AlFe3O6 (R3)

This crystal was modelled from InFe3O6 (R3; itself made from Fe2O3 by substitution) by replacing In by Al.

We optimised the atoms and lattice with plane-wave PBEsol in Quantum ESPRESSO, keeping the symmetry. We then ran the hybrid HSE06 (VASP) and PBE+U (VASP; U = 4 eV on Fe d) on the result.

Computing times, on virtual CPUs of a shared server
Method | k-points | One run
PBEsol (Quantum ESPRESSO) | 6×6×6 | 1.8 min on 6 CPUs
PBE+U (VASP) | 6×6×6 | not given
r2SCAN+rVV10 (VASP) | 6×6×6 | not given
HSE06 (VASP) | 3×3×3 | not given
One run is the wall time to compute the 10-atom cell from scratch, at fixed geometry with those k-points, plus any analysis of its bands, orbitals and charges, which differs between methods.

The HSE06 k-mesh misses a band edge, which was reached by a step of 0.23 eV along the PBEsol bands. Bulk AlFe3O6 was computed with one antiparallel order, which can lower its symmetry. At its relaxed geometry under PBEsol, the parallel order ends about 315 meV per magnetic atom higher, and no other order was tried.

The crystal is trigonal (R3). Its primitive cell in extended XYZ format, in Å:
10
Lattice="2.458 -1.4191 -4.5093 -2.458 -1.4191 -4.5093 0 2.8382 -4.5093" pbc="T T T"
O 1.723 -0.123 -7.84
O -0.755 1.553 -7.84
O 0.925 1.481 -5.662
O 0.82 -1.542 -5.662
O -1.746 0.061 -5.662
O -0.968 -1.431 -7.84
Fe 0 0 -4.867
Fe 0 0 -11.52
Fe 0 0 -8.696
Al 0 0 -2.049

At 0 K, the machine-learned potential SevenNet-0 finds no imaginary vibration in a supercell of 80 atoms.

Method | Band gap (eV) | Formation energy (eV/atom) | Spin moment per atom (μB) | Volume per atom (Å³)
PBEsol | 0.49 | −1.752 | 0.50 | 9.44
HSE06 | 3.12 | n/a | 0.50 | n/a
PBE+U | 2.07 | n/a | 0.50 | n/a

In PBEsol the valence edge is mainly Fe d and O p; the conduction edge is mainly Fe d. In VASP, PBEsol gives a band gap of 0.32 eV. The machine-learned potential SevenNet-0 disagrees on the volume per atom, giving 10.14 Å³.